Relaxed structures: Ca2PdZn4Si3

In Ca2PdZn4Si3, one Ca atom in 8 was replaced by Na, Sr or Cd. All runs used one cell of 40 atoms, in which the atoms and the lattice relaxed.

Ca2PdZn4Si3 (P-4m2), relaxed in PBEsol:
{"group": "P-4m2", "cell": {"a": 4.022, "c": 10.7}, "sites": [["Ca", "2g", 0, 0.5, 0.7485], ["Pd", "1a", 0, 0, 0], ["Si", "1b", 0.5, 0.5, 0], ["Si", "2g", 0, 0.5, 0.3628], ["Zn", "1c", 0.5, 0.5, 0.5], ["Zn", "1d", 0, 0, 0.5], ["Zn", "2g", 0, 0.5, 0.141]]}

Na substituting for Ca in Ca2PdZn4Si3 (P-4m2), 1 in 8, relaxed in r2SCAN:
40
Lattice="-8.1518 0 0 0 -8.1487 0 -4.0759 4.0744 10.6714" pbc="T T T"
Pd -4.076 -8.102 0
Pd -4.076 -4.121 0
Si -6.128 -2.037 0.017
Si -2.024 -2.037 0.017
Zn -6.114 -4.093 1.493
Zn -2.037 -4.093 1.493
Zn -6.114 0.018 1.493
Zn -2.037 0.018 1.493
Na -8.152 -6.112 2.61
Ca -4.076 -6.112 2.699
Ca -8.152 -2.037 2.698
Ca -4.076 -2.037 2.665
Si -6.117 -4.078 3.881
Si -2.035 -4.078 3.881
Si -6.117 0.004 3.881
Si -2.035 0.004 3.881
Zn -10.172 -6.112 5.332
Zn -6.131 -6.112 5.332
Zn -8.152 -4.098 5.328
Zn -4.076 -4.063 5.335
Zn -6.095 -2.037 5.33
Zn -2.056 -2.037 5.33
Zn -8.152 0.023 5.328
Zn -4.076 -0.012 5.335
Si -8.152 -2.037 6.763
Si -4.076 -2.037 6.824
Si -8.152 2.037 6.825
Si -4.076 2.037 6.796
Ca -10.183 -4.079 7.994
Ca -6.12 -4.079 7.994
Ca -10.183 0.005 7.994
Ca -6.12 0.005 7.994
Zn -8.152 -2.037 9.122
Zn -4.076 -2.037 9.223
Zn -8.152 2.037 9.229
Zn -4.076 2.037 9.18
Si -10.131 -2.037 10.65
Si -6.173 -2.037 10.65
Pd -4.076 0.019 10.67
Pd -4.076 4.055 10.67

Na substituting for Ca in Ca2PdZn4Si3 (P-4m2), 1 in 8, relaxed in PBEsol:
40
Lattice="-8.0284 0 0 0 -8.0323 0 -4.0142 4.0161 10.731" pbc="T T T"
Pd -4.014 -8 0.004
Pd -4.014 -4.048 0.004
Si -6.034 -2.008 0.016
Si -1.995 -2.008 0.016
Zn -6.027 -4.034 1.521
Zn -2.001 -4.034 1.521
Zn -6.027 0.018 1.521
Zn -2.001 0.018 1.521
Na -8.028 -6.024 2.611
Ca -4.014 -6.024 2.711
Ca -8.028 -2.008 2.711
Ca -4.014 -2.008 2.685
Si -6.026 -4.02 3.901
Si -2.002 -4.02 3.901
Si -6.026 0.004 3.901
Si -2.002 0.004 3.901
Zn -8.028 -4.03 5.367
Zn -4.014 -4.008 5.366
Zn -6.008 -2.008 5.363
Zn -2.021 -2.008 5.363
Zn -8.028 0.014 5.367
Zn -4.014 -0.008 5.366
Zn -10.024 2.008 5.366
Zn -6.033 2.008 5.366
Si -8.028 -2.008 6.817
Si -4.014 2.008 6.836
Si -4.014 -2.008 6.857
Si -8.028 2.008 6.86
Ca -10.03 -4.019 8.036
Ca -6.027 -4.019 8.036
Ca -10.03 0.003 8.036
Ca -6.027 0.003 8.036
Zn -8.028 -2.008 9.174
Zn -4.014 -2.008 9.241
Zn -4.014 2.008 9.207
Zn -8.028 2.008 9.251
Si -9.993 -2.008 10.71
Si -6.063 -2.008 10.71
Pd -4.014 0.017 10.721
Pd -4.014 3.999 10.721

Na substituting for Ca in Ca2PdZn4Si3 (P-4m2), 1 in 8, relaxed in HSE06:
40
Lattice="-8.2364 0 0 0 -8.229 0 -4.1182 4.1145 10.7371" pbc="T T T"
Pd -8.236 -4.046 0.003
Si -6.226 -2.057 0.017
Si -2.01 -2.057 0.017
Pd -8.236 -0.068 0.003
Zn -6.175 -4.138 1.489
Zn -2.062 -4.138 1.489
Zn -6.175 0.023 1.489
Zn -2.062 0.023 1.489
Na -8.236 -6.172 2.624
Ca -4.118 -6.172 2.738
Ca -8.236 -2.057 2.737
Ca -4.118 -2.057 2.666
Si -6.175 -4.115 3.897
Si -2.061 -4.115 3.897
Si -6.175 0 3.897
Si -2.061 0 3.897
Zn -10.271 -6.172 5.362
Zn -6.202 -6.172 5.362
Zn -8.236 -4.15 5.35
Zn -4.118 -4.091 5.371
Zn -6.146 -2.057 5.364
Zn -2.09 -2.057 5.364
Zn -8.236 0.036 5.35
Zn -4.118 -0.023 5.371
Si -8.236 -2.057 6.779
Si -4.118 2.057 6.827
Si -4.118 -2.057 6.911
Si -8.236 2.057 6.894
Ca -10.288 -4.121 8.041
Ca -6.185 -4.121 8.041
Ca -10.288 0.006 8.041
Ca -6.185 0.006 8.041
Zn -8.236 -2.057 9.127
Zn -4.118 2.057 9.208
Zn -8.236 2.057 9.34
Zn -4.118 -2.057 9.36
Pd -8.236 -4.022 10.731
Si -10.166 -2.057 10.713
Si -6.306 -2.057 10.713
Pd -8.236 -0.093 10.731

Sr substituting for Ca in Ca2PdZn4Si3 (P-4m2), 1 in 8, relaxed in r2SCAN:
40
Lattice="-8.1966 0 0 0 -8.1979 0 -4.0983 4.099 10.6592" pbc="T T T"
Si -6.044 -6.148 0.007
Si -2.152 -6.148 0.007
Pd -8.197 -4.001 0.017
Pd -8.197 -0.098 0.017
Zn -6.111 -4.072 1.469
Zn -2.085 -4.072 1.469
Zn -6.111 -0.027 1.469
Zn -2.085 -0.027 1.469
Sr -8.197 -6.148 2.643
Ca -4.098 -6.148 2.697
Ca -8.197 -2.049 2.699
Ca -4.098 -2.049 2.666
Si -6.128 -4.076 3.88
Si -2.069 -4.076 3.88
Si -6.128 -0.023 3.88
Si -2.069 -0.023 3.88
Zn -6.143 -6.148 5.321
Zn -2.054 -6.148 5.321
Zn -8.197 -4.094 5.323
Zn -8.197 -0.004 5.323
Zn -4.098 -4.068 5.352
Zn -6.119 -2.049 5.354
Zn -2.078 -2.049 5.354
Zn -4.098 -0.031 5.352
Si -8.197 -2.049 6.759
Si -8.197 2.049 6.771
Si -4.098 2.049 6.756
Si -4.098 -2.049 6.872
Ca -10.244 -4.096 7.987
Ca -6.15 -4.096 7.987
Ca -10.244 -0.003 7.987
Ca -6.15 -0.003 7.987
Zn -8.197 -2.049 9.116
Zn -4.098 2.049 9.114
Zn -8.197 2.049 9.175
Zn -4.098 -2.049 9.312
Pd -8.197 -4.076 10.623
Pd -8.197 -0.023 10.623
Si -10.266 2.049 10.634
Si -6.127 2.049 10.634

Sr substituting for Ca in Ca2PdZn4Si3 (P-4m2), 1 in 8, relaxed in PBEsol:
40
Lattice="-8.0835 0 0 0 -8.0851 0 -4.0418 4.0425 10.6876" pbc="T T T"
Si -5.971 -6.064 0.01
Si -2.113 -6.064 0.01
Pd -8.084 -3.946 0.015
Pd -8.084 -0.096 0.015
Zn -6.03 -4.016 1.494
Zn -2.054 -4.016 1.494
Zn -6.03 -0.026 1.494
Zn -2.053 -0.026 1.494
Sr -8.084 -6.064 2.664
Ca -4.042 -6.064 2.707
Ca -8.084 -2.021 2.707
Ca -4.042 -2.021 2.685
Si -6.043 -4.019 3.886
Si -2.041 -4.019 3.886
Si -6.043 -0.023 3.886
Si -2.04 -0.023 3.886
Zn -6.059 -6.064 5.331
Zn -2.025 -6.064 5.331
Zn -8.084 -4.036 5.335
Zn -8.084 -0.007 5.335
Zn -4.042 -4.011 5.367
Zn -6.035 -2.021 5.371
Zn -2.048 -2.021 5.371
Zn -4.042 -0.032 5.367
Si -8.084 -2.021 6.786
Si -8.084 2.021 6.788
Si -4.042 2.021 6.775
Si -4.042 -2.021 6.892
Ca -10.104 -4.039 8.002
Ca -6.063 -4.039 8.002
Ca -10.104 -0.004 8.002
Ca -6.063 -0.004 8.002
Zn -8.084 -2.021 9.134
Zn -4.042 2.021 9.119
Zn -8.084 2.021 9.172
Zn -4.042 -2.021 9.309
Pd -8.084 -4.03 10.655
Pd -8.084 -0.012 10.655
Si -10.119 2.021 10.66
Si -6.048 2.021 10.66

Sr substituting for Ca in Ca2PdZn4Si3 (P-4m2), 1 in 8, relaxed in HSE06:
40
Lattice="-8.2801 0 0 0 -8.2579 0 -4.14 4.1289 10.743" pbc="T T T"
Si -5.976 -6.193 0.029
Si -2.304 -6.193 0.029
Pd -8.28 -3.907 0.059
Pd -8.28 -0.222 0.059
Zn -6.152 -4.101 1.466
Zn -2.128 -4.101 1.466
Zn -6.152 -0.028 1.466
Zn -2.128 -0.028 1.466
Sr -8.28 -6.193 2.631
Ca -4.14 -6.193 2.75
Ca -4.14 -2.064 2.679
Ca -8.28 -2.064 2.755
Si -6.194 -4.102 3.896
Si -2.086 -4.102 3.896
Si -6.194 -0.027 3.896
Si -2.086 -0.027 3.896
Zn -6.217 -6.193 5.349
Zn -2.063 -6.193 5.349
Zn -8.28 -4.134 5.353
Zn -4.14 -4.076 5.395
Zn -6.166 -2.064 5.407
Zn -2.114 -2.064 5.407
Zn -4.14 -0.053 5.395
Zn -8.28 0.006 5.353
Si -8.28 -2.064 6.782
Si -8.28 2.064 6.819
Si -4.14 2.064 6.779
Si -4.14 -2.064 7.007
Ca -10.343 -4.121 8.053
Ca -6.217 -4.121 8.053
Ca -10.343 -0.008 8.053
Ca -6.217 -0.008 8.053
Zn -8.28 -2.064 9.127
Zn -4.14 2.064 9.133
Zn -8.28 2.064 9.235
Zn -4.14 -2.064 9.573
Pd -8.28 -4.092 10.685
Pd -8.28 -0.037 10.685
Si -10.353 2.064 10.688
Si -6.208 2.064 10.688

Cd substituting for Ca in Ca2PdZn4Si3 (P-4m2), 1 in 8, relaxed in r2SCAN:
40
Lattice="-8.1217 0 0 0 -8.078 0 -4.0608 4.039 10.7946" pbc="T T T"
Pd -4.061 -8 0.03
Pd -4.061 -4.117 0.03
Pd -8.122 -3.935 0.023
Si -6.132 -2.019 0.022
Si -1.989 -2.019 0.022
Pd -8.122 -0.104 0.023
Zn -6.103 -4.066 1.55
Zn -2.019 -4.066 1.55
Zn -6.103 0.027 1.55
Zn -2.019 0.027 1.55
Cd -8.122 -6.059 1.987
Ca -4.061 -2.019 2.708
Ca -4.061 -6.058 2.78
Ca -8.122 -2.019 2.759
Si -6.102 -4.059 3.947
Si -2.02 -4.059 3.947
Si -6.102 0.02 3.947
Si -2.02 0.02 3.947
Zn -8.122 -4.079 5.396
Zn -4.061 -4.014 5.409
Zn -6.059 -2.019 5.413
Zn -2.063 -2.02 5.413
Zn -8.122 0.04 5.396
Zn -4.061 -0.025 5.409
Zn -10.122 2.02 5.425
Zn -6.122 2.02 5.425
Si -8.122 -2.02 6.819
Si -4.061 -2.019 6.941
Si -8.122 2.02 6.938
Si -4.061 2.02 6.86
Ca -10.151 -4.046 8.108
Ca -6.092 -4.046 8.108
Ca -10.151 0.007 8.108
Ca -6.092 0.007 8.108
Zn -8.122 -2.019 9.156
Zn -4.061 2.02 9.222
Zn -4.061 -2.02 9.394
Zn -8.122 2.02 9.366
Si -9.979 -2.019 10.757
Si -6.264 -2.019 10.757

Cd substituting for Ca in Ca2PdZn4Si3 (P-4m2), 1 in 8, relaxed in PBEsol:
40
Lattice="-8.0051 0 0 0 -7.9715 0 -4.0026 3.9858 10.8329" pbc="T T T"
Pd -4.003 -7.905 0.033
Pd -4.003 -4.052 0.033
Pd -8.005 -3.889 0.014
Si -6.046 -1.993 0.023
Si -1.959 -1.993 0.023
Pd -8.005 -0.097 0.014
Zn -6.017 -4.015 1.568
Zn -1.988 -4.015 1.568
Zn -6.017 0.029 1.568
Zn -1.988 0.029 1.568
Cd -8.005 -5.979 2.017
Ca -4.003 -1.993 2.715
Ca -4.003 -5.979 2.79
Ca -8.005 -1.993 2.767
Si -6.025 -4.015 3.955
Si -1.98 -4.015 3.955
Si -6.025 0.03 3.955
Si -1.98 0.03 3.955
Zn -8.005 -4.015 5.432
Zn -4.003 -3.966 5.426
Zn -5.978 -1.993 5.43
Zn -2.028 -1.993 5.43
Zn -8.005 0.03 5.432
Zn -4.003 -0.02 5.426
Zn -9.985 1.993 5.456
Zn -6.025 1.993 5.456
Si -8.005 -1.993 6.859
Si -4.003 1.993 6.89
Si -4.003 -1.993 6.965
Si -8.005 1.993 6.965
Ca -10.007 -3.991 8.131
Ca -6.004 -3.991 8.131
Ca -10.007 0.006 8.131
Ca -6.004 0.006 8.131
Zn -8.005 -1.993 9.188
Zn -4.003 1.993 9.239
Zn -4.003 -1.993 9.399
Zn -8.005 1.993 9.378
Si -9.852 -1.993 10.787
Si -6.158 -1.993 10.787

Cd substituting for Ca in Ca2PdZn4Si3 (P-4m2), 1 in 8, relaxed in HSE06:
40
Lattice="-8.2228 0 0 0 -8.1078 0 -4.1114 4.0539 10.912" pbc="T T T"
Pd -4.111 -8.06 0.018
Si -5.828 -6.081 0.01
Si -2.394 -6.081 0.01
Pd -4.111 -4.101 0.018
Pd -8.223 -3.774 0.096
Pd -8.223 -0.28 0.096
Zn -6.164 -4.08 1.567
Zn -2.059 -4.08 1.567
Zn -6.164 0.026 1.567
Zn -2.059 0.026 1.567
Cd -8.223 -6.081 1.85
Ca -4.111 -6.081 2.85
Ca -8.223 -2.027 2.845
Ca -4.111 -2.027 2.752
Si -6.165 -4.055 3.989
Si -2.057 -4.055 3.989
Si -6.165 0.001 3.989
Si -2.057 0.001 3.989
Zn -8.223 -4.1 5.413
Zn -8.223 0.046 5.413
Zn -4.111 -4.001 5.474
Zn -6.107 -2.027 5.509
Zn -2.115 -2.027 5.509
Zn -4.111 -0.053 5.474
Zn -10.244 2.027 5.463
Zn -6.201 2.027 5.463
Si -8.223 -2.027 6.868
Si -4.111 2.027 6.905
Si -8.223 2.027 6.978
Si -4.111 -2.027 7.113
Ca -10.277 -4.054 8.189
Ca -6.169 -4.054 8.189
Ca -10.277 0 8.189
Ca -6.169 0 8.189
Zn -8.223 -2.027 9.203
Zn -4.111 2.027 9.258
Zn -8.223 2.027 9.4
Zn -4.111 -2.027 9.685
Si -10.258 2.027 10.883
Si -6.187 2.027 10.883
